Relaxed structures: LuCuNI

Films of LuCuNI with (11-20) faces were cut to different thicknesses. Each has the bulk's composition, and bare surfaces. Indices refer to the conventional cell of the ordered crystal (P3m1). The in-plane lattice was held at the bulk's, and all atoms relaxed.

LuCuNI (P3m1), relaxed in PBEsol (GPAW):
{"group": "P3m1", "cell": {"a": 3.723, "c": 6.504}, "sites": [["Cu", "1a", 0, 0, 0.513], ["I", "1b", "1/3", "2/3", 0.2551], ["Lu", "1c", "2/3", "1/3", 0.8746], ["N", "1a", 0, 0, 0.8]]}

The (11-20) surface of LuCuNI (P3m1), 3.7 Å film, relaxed in PBEsol (GPAW):
8
Lattice="6.5038 0 0 0 6.4484 0 0 0 14.8583" pbc="T T F"
I 5.068 2.969 5.785
N 1.49 5.476 6.872
Lu 0.477 0.821 6.967
Cu 3.093 2.556 7.209
Cu 3.093 5.78 7.649
Lu 0.477 4.045 7.892
N 1.49 2.252 7.986
I 5.068 6.193 9.074

The (11-20) surface of LuCuNI (P3m1), 5.6 Å film, relaxed in PBEsol (GPAW):
12
Lattice="6.5038 0 0 0 6.4484 0 0 0 16.7167" pbc="T T F"
I 4.973 3.288 6.058
Cu 2.912 4.57 6.563
Lu 0.772 1.075 6.696
N 1.446 5.617 6.724
I 4.926 0.17 8.358
N 1.373 2.242 8.358
Cu 3.197 2.739 8.358
Lu 0.681 4.44 8.358
Lu 0.772 1.075 10.021
N 1.446 5.617 9.992
Cu 2.912 4.57 10.153
I 4.973 3.288 10.658

The (11-20) surface of LuCuNI (P3m1), 7.4 Å film, relaxed in PBEsol (GPAW):
16
Lattice="6.5038 0 0 0 6.4484 0 0 0 18.575" pbc="T T F"
I 4.907 3.183 5.858
Cu 2.958 4.647 6.447
Lu 0.669 1.043 6.739
N 1.501 5.648 6.814
Cu 3.118 2.46 7.628
I 4.883 0.03 8.301
N 1.397 2.231 8.33
Lu 0.822 4.402 8.405
Lu 0.822 1.178 10.17
N 1.397 5.455 10.245
I 4.883 3.254 10.274
Cu 3.118 5.684 10.947
N 1.501 2.424 11.761
Lu 0.669 4.267 11.836
Cu 2.958 1.423 12.128
I 4.907 6.407 12.717
